Computed properties of AuCu2Sn4 (R-3m)

The starting structure is a calculated one from the Alexandria database (agm002147209).

How was it computed?
VASP relaxed the cell in r2SCAN, with PBE PAW potentials (Cu, Sn_d, Au), a 500 eV cutoff, Gaussian smearing of 0.1 eV. A copy was also relaxed with PBEsol (VASP) and the machine-learned potential PET-OMat-S.

Computing times, on virtual CPUs of a shared Intel Xeon server
Method | k-points | One run
r2SCAN (VASP) | 9×9×9 | not given
r2SCAN (GPAW) | 9×9×9 | 57 min on 8 CPUs
PBEsol (VASP) | 9×9×9 | not given
PET-OMat-S | n/a | 1 s on 1 CPU
One run is the wall time to compute the 7-atom cell from scratch, at fixed geometry with those k-points, plus any analysis of its bands, orbitals and charges, which differs between methods.

The density of states is a broadened average over interpolated bands, and can be 20% or more from the value at the Fermi level itself.

Where are the atoms?
The crystal is trigonal (R-3m). Its primitive cell in POSCAR format:
AuCu2Sn4
1.0
2.1856 3.7856 0
-2.1856 3.7856 0
0 -2.5237 8.9859
Cu Sn Au
2 4 1
Direct
0.0987 0.0987 0.2962
0.9013 0.9013 0.7038
0.2008 0.2008 0.6025
0.7992 0.7992 0.3975
0.3841 0.3841 0.1522
0.6159 0.6159 0.8478
0 0 0

What does the calculation predict?
Property | r2SCAN | PBEsol | PET-OMat-S
Formation energy (eV/atom) | −0.012 | −0.098 | −0.073
Volume per atom (Å³) | 21.24 | 20.86 | 21.96
Bulk modulus (GPa) | n/a | n/a | 69
Density of states at E_F (states/eV per atom) | 0.37 | 0.40 | n/a

It has no band gap in r2SCAN.

What is known of its stability?
At 0 K, PET-OMat-S finds no imaginary vibration in a supercell of 28 atoms.